Relaxed structures from a DFT study of Sc on Zn's site in ZnInGaO4 (R3m); ordered model

They can include metastable forms, forms that only their symmetry keeps from distorting, and reference structures, such as a clean host or a free molecule. Many lattices were held, and may come from another functional.

A supercell with the defect (9 Ga, 9 In, 36 O, 1 Sc and 8 Zn atoms, charge +1), relaxed in r2SCAN:
63
Lattice="-4.9757 -8.6182 0 -9.9514 0 0 3.3171 -3.8303 -8.603" pbc="T T T"
Sc -6.639 -3.833 -8.548
O -8.296 -10.533 -8.054
O -1.656 -10.495 -8.064
O -4.942 -4.802 -8.065
O 1.621 -4.808 -8.059
O -4.973 -10.535 -8.046
O -6.636 -7.655 -8.046
O -3.308 -7.654 -8.041
O -0.004 -7.655 -8.039
O -1.657 -4.792 -8.039
O -6.638 -3.833 -6.233
Ga -8.296 -10.535 -6.079
Ga -4.978 -10.535 -6.073
O -9.956 -9.577 -6.102
O -6.637 -9.578 -6.091
O -3.314 -9.578 -6.096
Ga -9.955 -7.66 -6.065
Ga -6.636 -7.662 -6.074
Ga -3.314 -7.659 -6.07
O -8.294 -6.702 -6.09
O -4.976 -6.7 -6.096
O -1.66 -6.705 -6.081
Ga -1.66 -4.792 -6.065
O -3.32 -3.834 -6.101
O 0.001 -3.833 -6.089
Ga -11.607 -10.509 -6.046
Ga -8.318 -4.803 -6.035
Ga -4.953 -4.798 -6.046
O -9.949 -7.664 -4.117
O -6.628 -7.661 -4.119
O -3.327 -7.666 -4.117
O -8.269 -4.774 -4.113
O -5.001 -4.767 -4.124
O -1.661 -4.784 -4.117
O -6.629 -1.947 -4.125
O -3.328 -1.922 -4.129
O 0.003 -1.91 -4.119
In -13.258 -9.583 -3.074
In -6.646 -9.582 -3.082
In -4.977 -6.691 -3.073
In -9.947 -9.577 -3.046
In -11.607 -6.701 -3.049
In -8.292 -6.704 -3.043
In -9.952 -3.829 -3.043
In -6.632 -3.829 -2.995
In -3.317 -3.826 -3.046
O -11.615 -8.623 -1.994
O -8.281 -8.62 -1.988
O -4.975 -8.618 -1.962
O -6.626 -5.757 -1.978
O -9.945 -5.742 -1.985
O -3.324 -5.746 -1.994
O -8.298 -2.86 -1.978
O -4.967 -2.868 -1.976
O -1.654 -2.861 -1.988
Zn -11.563 -8.608 -0.026
Zn -8.336 -8.608 -0.023
Zn -9.95 -5.743 -0.012
Zn -6.664 -5.712 -0.012
Zn -3.287 -5.708 -0.026
Zn -8.279 -2.913 -0.013
Zn -4.97 -2.867 -0.006
Zn -1.674 -2.913 -0.023

A supercell with the defect (25 Ga, 25 In, 100 O, 1 Sc and 24 Zn atoms, charge +1), relaxed in r2SCAN:
175
Lattice="-8.2929 -4.7879 8.603 0 9.5758 8.603 -8.2929 4.7879 -8.603" pbc="T T T"
Sc -8.293 4.788 -8.546
O -8.293 4.788 -6.231
Ga -9.978 3.815 -6.038
Ga -6.608 3.815 -6.038
Ga -8.293 6.734 -6.038
O -9.928 3.844 -4.117
O -6.659 3.844 -4.117
O -8.293 6.675 -4.117
In -13.266 1.917 -3.05
In -3.32 1.917 -3.05
In -8.293 10.53 -3.05
In -9.949 1.912 -3.037
In -6.637 1.912 -3.037
In -11.612 4.791 -3.037
In -8.293 4.788 -2.986
In -4.975 4.791 -3.037
In -9.955 7.66 -3.037
In -6.631 7.66 -3.037
O -11.607 2.875 -1.985
O -8.293 2.865 -1.972
O -4.98 2.875 -1.985
O -9.958 5.749 -1.972
O -6.628 5.749 -1.972
O -8.293 8.614 -1.985
Zn -11.605 2.876 -0.009
Zn -8.293 2.868 0.006
Zn -4.981 2.876 -0.009
Zn -9.955 5.748 0.006
Zn -6.631 5.747 0.005
Zn -8.293 8.612 -0.009
O -13.276 1.911 0.551
O -9.956 1.91 0.554
O -6.63 1.91 0.555
O -3.31 1.911 0.551
O -11.617 4.787 0.554
O -8.293 4.788 0.551
O -4.969 4.787 0.554
O -9.954 7.667 0.555
O -6.632 7.667 0.554
O -8.293 10.542 0.551
Ga -11.601 -0.963 2.531
Ga -8.293 -0.956 2.523
Ga -4.985 -0.963 2.531
O -13.268 -0.005 2.499
O -9.951 -0.001 2.513
O -6.635 -0.001 2.513
O -3.318 -0.005 2.499
Ga -13.268 1.915 2.53
Ga -9.953 1.914 2.527
Ga -6.633 1.914 2.527
Ga -3.318 1.915 2.53
O -14.932 2.876 2.499
O -11.615 2.87 2.505
O -8.293 2.871 2.503
O -4.971 2.87 2.505
O -1.655 2.876 2.499
Ga -14.927 4.798 2.531
Ga -11.611 4.787 2.527
Ga -8.293 4.788 2.525
Ga -4.975 4.787 2.527
Ga -1.659 4.798 2.531
O -13.269 5.746 2.513
O -9.953 5.746 2.503
O -6.633 5.746 2.503
O -3.317 5.746 2.513
Ga -13.268 7.66 2.523
Ga -9.952 7.662 2.527
Ga -6.634 7.662 2.527
Ga -3.318 7.66 2.523
O -11.611 8.618 2.513
O -8.293 8.623 2.505
O -4.975 8.618 2.513
Ga -11.619 10.528 2.531
Ga -8.293 10.533 2.53
Ga -4.967 10.528 2.531
O -9.956 11.493 2.499
O -6.63 11.493 2.499
O -11.616 -0.955 4.483
O -4.97 -0.955 4.483
O -8.293 -0.946 4.479
O -13.276 1.911 4.479
O -9.953 1.918 4.478
O -6.633 1.918 4.478
O -3.31 1.911 4.479
O -14.928 4.781 4.483
O -11.609 4.785 4.478
O -8.293 4.788 4.476
O -4.977 4.785 4.478
O -1.658 4.781 4.483
O -13.258 7.654 4.479
O -9.949 7.661 4.478
O -6.638 7.661 4.478
O -3.328 7.654 4.479
O -11.605 10.537 4.483
O -8.293 10.542 4.479
O -4.981 10.537 4.483
In -8.293 -2.857 5.522
In -14.913 8.61 5.522
In -1.673 8.61 5.522
In -9.953 0.006 5.552
In -6.634 0.006 5.552
In -11.609 2.874 5.552
In -8.293 2.875 5.551
In -4.978 2.874 5.553
In -13.264 5.741 5.552
In -9.95 5.744 5.551
In -6.637 5.744 5.551
In -3.323 5.741 5.552
In -11.604 8.615 5.552
In -8.293 8.616 5.552
In -4.982 8.615 5.552
O -9.947 -1.919 6.614
O -6.639 -1.919 6.614
O -11.609 0.96 6.618
O -8.293 0.959 6.616
O -4.978 0.96 6.618
O -13.266 3.83 6.618
O -9.951 3.831 6.614
O -6.635 3.831 6.615
O -3.32 3.83 6.618
O -14.928 6.709 6.614
O -11.609 6.702 6.616
O -8.293 6.702 6.614
O -4.977 6.702 6.616
O -1.658 6.709 6.614
O -13.274 9.574 6.614
O -9.951 9.573 6.618
O -6.636 9.573 6.618
O -3.312 9.574 6.614
Zn -9.985 -1.867 8.58
Zn -6.601 -1.867 8.58
Zn -11.614 0.968 8.591
Zn -8.293 0.974 8.585
Zn -4.973 0.968 8.591
Zn -13.261 3.822 8.591
Zn -9.949 3.832 8.583
Zn -6.638 3.832 8.583
Zn -3.325 3.822 8.591
Zn -14.902 6.65 8.58
Zn -1.684 6.65 8.58
Zn -11.596 6.695 8.585
Zn -8.293 6.699 8.583
Zn -4.99 6.695 8.585
Zn -13.21 9.58 8.58
Zn -9.941 9.573 8.591
Zn -6.645 9.573 8.591
Zn -3.376 9.581 8.58
O -8.293 -2.833 9.141
O -14.892 8.598 9.141
O -1.694 8.598 9.141
O -9.949 0.018 9.161
O -6.637 0.018 9.161
O -11.603 2.877 9.159
O -8.293 2.88 9.162
O -4.983 2.877 9.159
O -13.252 5.738 9.161
O -9.945 5.742 9.162
O -6.641 5.742 9.162
O -3.334 5.738 9.161
O -11.596 8.607 9.161
O -8.293 8.61 9.159
O -4.99 8.607 9.161
O -8.293 0.964 11.125
Ga -8.293 2.877 11.128
O -9.952 3.83 11.132
O -6.634 3.83 11.132
Ga -9.948 5.743 11.128
Ga -6.638 5.743 11.128
O -11.604 6.7 11.125
O -8.293 6.704 11.132
O -4.982 6.7 11.125
O -8.293 2.878 13.092
O -9.947 5.742 13.092
O -6.64 5.742 13.092
O -8.293 4.788 15.246

A supercell with the defect (9 Ga, 9 In, 36 O, 1 Sc and 8 Zn atoms, charge +1), relaxed in HSE06:
63
Lattice="-4.9688 -8.6062 0 -9.9376 0 0 3.3125 -3.825 -8.6122" pbc="T T T"
Sc -6.631 -3.828 -8.558
O -8.285 -10.52 -8.058
O -4.966 -10.522 -8.05
O -1.654 -10.49 -8.071
O -6.627 -7.645 -8.05
O -4.943 -4.792 -8.071
O 1.626 -4.798 -8.067
O -3.306 -7.645 -8.045
O -0.004 -7.646 -8.043
O -1.656 -4.785 -8.044
O -6.63 -3.829 -6.237
Ga -8.285 -10.521 -6.086
Ga -4.972 -10.52 -6.079
O -9.945 -9.565 -6.104
O -6.628 -9.565 -6.094
O -3.309 -9.566 -6.099
Ga -9.942 -7.65 -6.072
Ga -6.627 -7.652 -6.08
Ga -3.31 -7.649 -6.076
O -8.284 -6.692 -6.092
O -4.969 -6.69 -6.1
O -1.66 -6.696 -6.084
Ga -1.658 -4.786 -6.072
O -3.317 -3.831 -6.104
O 0.001 -3.829 -6.092
Ga -11.593 -10.495 -6.047
Ga -8.308 -4.797 -6.037
Ga -4.947 -4.793 -6.047
O -9.936 -7.654 -4.123
O -6.617 -7.651 -4.123
O -3.325 -7.658 -4.12
O -8.259 -4.768 -4.118
O -4.994 -4.763 -4.128
O -1.659 -4.778 -4.123
O -6.622 -1.944 -4.128
O -3.323 -1.919 -4.135
O 0.003 -1.906 -4.123
In -13.242 -9.569 -3.079
In -9.934 -9.565 -3.059
In -6.637 -9.569 -3.09
In -11.592 -6.693 -3.063
In -8.281 -6.696 -3.055
In -4.97 -6.684 -3.079
In -9.939 -3.824 -3.055
In -3.312 -3.821 -3.059
In -6.624 -3.825 -3.008
O -11.597 -8.611 -2.011
O -8.27 -8.609 -2.005
O -4.969 -8.606 -1.964
O -9.932 -5.734 -2.004
O -6.618 -5.748 -1.994
O -3.319 -5.738 -2.011
O -8.287 -2.858 -1.995
O -4.961 -2.864 -1.994
O -1.653 -2.858 -2.005
Zn -11.55 -8.598 -0.035
Zn -8.324 -8.598 -0.032
Zn -9.937 -5.736 -0.022
Zn -6.653 -5.706 -0.021
Zn -3.284 -5.702 -0.035
Zn -8.269 -2.908 -0.021
Zn -4.964 -2.865 -0.016
Zn -1.672 -2.908 -0.032

A supercell with the defect (9 Ga, 9 In, 36 O, 1 Sc and 8 Zn atoms, charge +1), relaxed in PBEsol:
63
Lattice="-4.9748 -8.6167 0 -9.9497 0 0 3.3166 -3.8296 -8.5971" pbc="T T T"
Sc -6.64 -3.833 -8.547
O -8.294 -10.532 -8.054
O -1.655 -10.5 -8.065
O -4.946 -4.798 -8.065
O 1.624 -4.805 -8.06
O -4.974 -10.534 -8.046
O -6.635 -7.655 -8.047
O -3.309 -7.654 -8.041
O -0.005 -7.655 -8.04
O -1.658 -4.791 -8.04
O -6.639 -3.834 -6.235
Ga -8.295 -10.534 -6.079
Ga -4.977 -10.534 -6.073
O -9.956 -9.577 -6.104
O -6.637 -9.577 -6.09
O -3.313 -9.578 -6.098
Ga -9.954 -7.66 -6.065
Ga -6.635 -7.662 -6.073
Ga -3.314 -7.658 -6.07
O -8.294 -6.701 -6.092
O -4.975 -6.698 -6.099
O -1.661 -6.704 -6.082
Ga -1.66 -4.791 -6.065
O -3.321 -3.836 -6.103
O 0 -3.834 -6.091
Ga -11.606 -10.51 -6.042
Ga -8.317 -4.802 -6.031
Ga -4.954 -4.798 -6.042
O -9.948 -7.664 -4.116
O -6.627 -7.659 -4.118
O -3.327 -7.666 -4.116
O -8.268 -4.774 -4.109
O -5.001 -4.767 -4.12
O -1.661 -4.784 -4.116
O -6.629 -1.948 -4.121
O -3.329 -1.922 -4.128
O 0.003 -1.91 -4.117
In -13.257 -9.581 -3.071
In -6.645 -9.581 -3.082
In -11.606 -6.701 -3.05
In -4.976 -6.691 -3.071
In -9.947 -9.576 -3.045
In -8.291 -6.704 -3.042
In -9.951 -3.829 -3.042
In -6.632 -3.83 -2.992
In -3.317 -3.826 -3.045
O -11.613 -8.622 -1.995
O -8.279 -8.62 -1.989
O -4.975 -8.617 -1.961
O -6.625 -5.757 -1.978
O -9.945 -5.742 -1.987
O -3.324 -5.746 -1.994
O -8.298 -2.859 -1.978
O -4.967 -2.868 -1.977
O -1.655 -2.86 -1.989
Zn -11.565 -8.607 -0.028
Zn -8.332 -8.608 -0.026
Zn -9.949 -5.743 -0.017
Zn -6.661 -5.714 -0.014
Zn -3.288 -5.71 -0.028
Zn -8.28 -2.91 -0.014
Zn -4.969 -2.867 -0.01
Zn -1.673 -2.911 -0.026
